Relaxed structures: WSSe

In a sheet of WSSe, every W atom was replaced by Nb, Mo or Sn. Each began in the structure of WSSe, and the atoms and the in-plane lattice relaxed within its symmetry.

A sheet of SnSSe, held on the lattice of WSSe, relaxed in PBEsol (VASP):
3
Lattice="3.2082 0 0 -1.6041 2.7784 0 0 0 16.2576" pbc="T T F"
Se 1.604 0.926 6.152
Sn 0 1.852 8.31
S 1.604 0.926 10.016
